Relaxed structures: MgTaN2

Films of MgTaN2 with (101) faces were cut to different thicknesses. Each has the bulk's composition, and bare surfaces. Indices refer to the conventional cell of the ordered crystal (I41/amd). On the cubic axes of the simpler crystal in which Mg and Ta aren't told apart, (101) is of the type {210}. The in-plane lattice was held at the bulk's, and all atoms relaxed.

MgTaN2 (I41/amd), relaxed in r2SCAN+SOC:
{"group": "I4_1/amd", "origin": 2, "cell": {"a": 4.287, "c": 8.841}, "sites": [["Mg", "4b", 0, 0.25, 0.375], ["N", "8e", 0, 0.25, 0.1263], ["Ta", "4a", 0, 0.25, 0.875]]}

The (101) surface of MgTaN2 (I41/amd), 3.8 Å film, relaxed in r2SCAN:
8
Lattice="5.3608 0.0036 0 -1.7174 3.9289 0 0 0 15.8864" pbc="T T F"
N 2.301 1.006 6.346
Ta 1.442 2.97 6.616
Mg 0.97 0.424 7.943
Mg 3.632 1.588 7.943
N 0.062 2.367 7.943
N 2.823 3.574 7.943
Ta 1.442 2.97 9.27
N 2.301 1.006 9.54

The (101) surface of MgTaN2 (I41/amd), 3.8 Å film, relaxed in PBEsol:
8
Lattice="5.3402 -0.0012 0 -1.7143 3.9217 0 0 0 15.8864" pbc="T T F"
N 2.291 1.002 6.32
Ta 1.434 2.963 6.582
Mg 0.97 0.424 7.943
Mg 3.613 1.579 7.943
N 0.089 2.374 7.943
N 2.78 3.551 7.943
Ta 1.434 2.962 9.305
N 2.292 1.002 9.566

The (101) surface of MgTaN2 (I41/amd), 3.8 Å film, relaxed in r2SCAN+SOC:
8
Lattice="5.3598 0.0036 0 -1.7171 3.9281 0 0 0 15.8864" pbc="T T F"
N 2.301 1.006 6.346
Ta 1.442 2.97 6.613
Mg 0.969 0.424 7.943
Mg 3.633 1.588 7.943
N 0.065 2.368 7.943
N 2.82 3.572 7.943
Ta 1.442 2.97 9.273
N 2.301 1.006 9.54

The (101) surface of MgTaN2 (I41/amd), 7.7 Å film, relaxed in r2SCAN:
16
Lattice="5.3608 0.0036 0 -1.7174 3.9289 0 0 0 19.7348" pbc="T T F"
N 1.959 0.856 6.387
Ta 1.166 2.85 6.661
Mg 3.627 1.585 7.478
N 2.725 3.531 7.493
N 0.077 2.373 8.243
Mg 0.932 0.407 8.306
N 2.747 1.201 9.415
Ta 1.882 3.162 9.482
N 0.134 0.059 10.32
Ta -0.718 2.026 10.253
Mg 1.95 0.853 11.428
N 1.087 2.815 11.491
N 3.8 1.661 12.242
Mg 2.898 3.607 12.257
Ta -0.002 2.339 13.074
N 0.923 0.404 13.348

The (101) surface of MgTaN2 (I41/amd), 7.7 Å film, relaxed in PBEsol:
16
Lattice="5.3402 -0.0012 0 -1.7143 3.9217 0 0 0 19.7348" pbc="T T F"
N 1.948 0.851 6.395
Ta 1.159 2.842 6.676
Mg 3.621 1.583 7.479
N 2.726 3.527 7.5
Mg 0.937 0.41 8.321
N 0.082 2.371 8.268
N 2.736 1.196 9.415
Ta 1.88 3.158 9.48
N 0.133 0.058 10.32
Ta -0.725 2.019 10.255
Mg 1.932 0.845 11.414
N 1.073 2.805 11.467
N 3.77 1.648 12.235
Mg 2.875 3.592 12.256
Ta -0.004 2.334 13.058
N 0.922 0.403 13.34

The (101) surface of MgTaN2 (I41/amd), 7.7 Å film, relaxed in r2SCAN+SOC:
16
Lattice="5.3598 0.0036 0 -1.7171 3.9281 0 0 0 19.7348" pbc="T T F"
N 1.959 0.856 6.387
Ta 1.167 2.849 6.661
Mg 3.628 1.586 7.475
N 2.725 3.531 7.494
N 0.078 2.374 8.245
Mg 0.931 0.407 8.304
N 2.748 1.201 9.415
Ta 1.881 3.161 9.48
N 0.134 0.058 10.319
Ta -0.716 2.026 10.255
Mg 1.95 0.853 11.431
N 1.086 2.814 11.489
N 3.799 1.661 12.241
Mg 2.896 3.605 12.26
Ta -0.002 2.338 13.074
N 0.922 0.403 13.347

The (101) surface of MgTaN2 (I41/amd), 11.5 Å film, relaxed in r2SCAN:
24
Lattice="5.3608 0.0036 0 -1.7174 3.9289 0 0 0 23.5833" pbc="T T F"
N 1.951 0.853 6.395
Ta 1.16 2.847 6.662
Mg 3.64 1.591 7.45
N 2.745 3.54 7.448
Mg 0.907 0.397 8.284
N 0.063 2.367 8.289
N 2.737 1.196 9.382
Ta 1.87 3.157 9.435
N 0.103 0.045 10.313
Ta -0.752 2.011 10.3
Mg 1.902 0.831 11.318
N 1.049 2.799 11.36
N 3.755 1.642 12.224
Mg 2.903 3.609 12.265
N 1.058 0.463 13.271
Ta 0.196 2.425 13.283
Ta 2.935 1.283 14.148
N 2.068 3.244 14.202
Mg 0.254 0.111 15.299
N -0.619 2.069 15.295
N 2.059 0.9 16.136
Mg 1.165 2.849 16.133
Ta 3.645 1.593 16.921
N 2.854 3.587 17.188

The (101) surface of MgTaN2 (I41/amd), 11.5 Å film, relaxed in PBEsol:
24
Lattice="5.3402 -0.0012 0 -1.7143 3.9217 0 0 0 23.5833" pbc="T T F"
N 1.937 0.847 6.399
Ta 1.151 2.839 6.67
Mg 3.631 1.587 7.461
N 2.73 3.529 7.466
Mg 0.924 0.404 8.308
N 0.083 2.372 8.304
N 2.733 1.195 9.39
Ta 1.884 3.159 9.467
N 0.109 0.048 10.322
Ta -0.762 2.002 10.315
Mg 1.889 0.826 11.312
N 1.057 2.798 11.358
N 3.725 1.628 12.225
Mg 2.893 3.6 12.272
N 1.047 0.458 13.261
Ta 0.204 2.425 13.268
Ta 2.898 1.267 14.116
N 2.05 3.231 14.194
Mg 0.232 0.101 15.275
N -0.64 2.056 15.279
N 2.052 0.897 16.117
Mg 1.151 2.839 16.122
Ta 3.631 1.587 16.913
N 2.846 3.579 17.185

The (101) surface of MgTaN2 (I41/amd), 11.5 Å film, relaxed in r2SCAN+SOC:
24
Lattice="5.3598 0.0036 0 -1.7171 3.9281 0 0 0 23.5833" pbc="T T F"
N 1.955 0.855 6.407
Ta 1.165 2.849 6.673
Mg 3.646 1.594 7.447
N 2.761 3.546 7.446
Mg 0.906 0.396 8.282
N 0.055 2.363 8.301
N 2.745 1.2 9.385
Ta 1.86 3.153 9.411
N 0.102 0.044 10.307
Ta -0.729 2.021 10.293
Mg 1.912 0.836 11.326
N 1.036 2.792 11.36
N 3.768 1.647 12.224
Mg 2.892 3.604 12.258
N 1.059 0.463 13.276
Ta 0.173 2.415 13.29
Ta 2.944 1.287 14.173
N 2.058 3.239 14.199
Mg 0.255 0.112 15.301
N -0.611 2.072 15.283
N 2.043 0.893 16.138
Mg 1.158 2.846 16.136
Ta 3.639 1.591 16.91
N 2.848 3.584 17.177
